Relaxed structures: WMo

The crystal structure of WMo was changed from CsCl type to Cmmm or CuPt type. The composition was held, and the atoms and the lattice relaxed within each structure's symmetry.

WMo (R-3m), unstable to distortion according to a learned potential, relaxed in r2SCAN (VASP):
{"group": "R-3m", "cell": {"a": 2.994, "c": 12.565}, "sites": [["Mo", "3a", 0, 0, 0], ["W", "3b", 0, 0, 0.5]]}
